Crystal record: La3LuPt4Sn2 (Amm2)

This crystal was derived from La2Ni2Sn (P4/mbm) by replacing 25% of the La by Lu in an ordered pattern, then replacing Ni by Pt.

Method
VASP relaxed the cell in PBEsol, with PBE PAW potentials (Sn_d, La, Lu, Pt), a 500 eV cutoff, Gaussian smearing of 0.1 eV. That geometry also served for the hybrid HSE06 (VASP). A copy was also relaxed with the machine-learned potential PET-OMat-S and r2SCAN (VASP).

Computing times, on virtual CPUs of a shared Intel Xeon server
Method | k-points | One run
PBEsol (VASP) | 4×4×8 | 2.7 min on 6 CPUs
r2SCAN (VASP) | 4×4×8 | 2.3 min on 16 CPUs
HSE06 (VASP) | 4×4×8 | 43 min on 16 CPUs
PET-OMat-S | n/a | under 1 s on 1 CPU
One run is the wall time to compute the 10-atom cell from scratch, at fixed geometry with those k-points, plus any analysis of its bands, orbitals and charges, which differs between methods. HSE06 (VASP) takes its exact exchange from every second k-point along each axis.

HSE06 tends to make a metal's bands too wide and its moments too large, so a GGA is often nearer to measurement. The density of states is a broadened average over interpolated bands, and can be 20% or more from the value at the Fermi level itself.

Structure
data_La3LuPt4Sn2
_symmetry_space_group_name_H-M 'Amm2'
_symmetry_Int_Tables_number 38
_cell_length_a 3.773
_cell_length_b 11.088
_cell_length_c 11.008
_cell_angle_alpha 90
_cell_angle_beta 90
_cell_angle_gamma 90
loop_
_atom_site_label
_atom_site_fract_x
_atom_site_fract_y
_atom_site_fract_z
Pt1 0.5 0 0.8599
Pt2 0.5 0 0.1237
Pt3 0.5 0.3744 0.0101
Sn1 0.5 0.2587 0.2499
Lu1 0 0 0.6708
La1 0 0 0.3265
La2 0 0.3255 0.4995

Stability
At 0 K, PET-OMat-S finds no imaginary vibration in a supercell of 20 atoms.

Properties
Formation energy (eV/atom): PBEsol gives −1.078, PET-OMat-S gives −1.107, r2SCAN gives −1.191
Volume per atom (Å³): PBEsol gives 23.03, PET-OMat-S gives 23.98, r2SCAN gives 23.87
Bulk modulus (GPa): PET-OMat-S gives 88
Density of states at E_F (states/eV per atom): PBEsol gives 0.55, HSE06 gives 0.38, r2SCAN gives 0.50

It has no band gap in PBEsol, and the states at the Fermi level are mainly Pt d, La d and Pt p. It has none in HSE06 either. PBEsol in the program GPAW has no result, as it didn't converge within the allowed steps.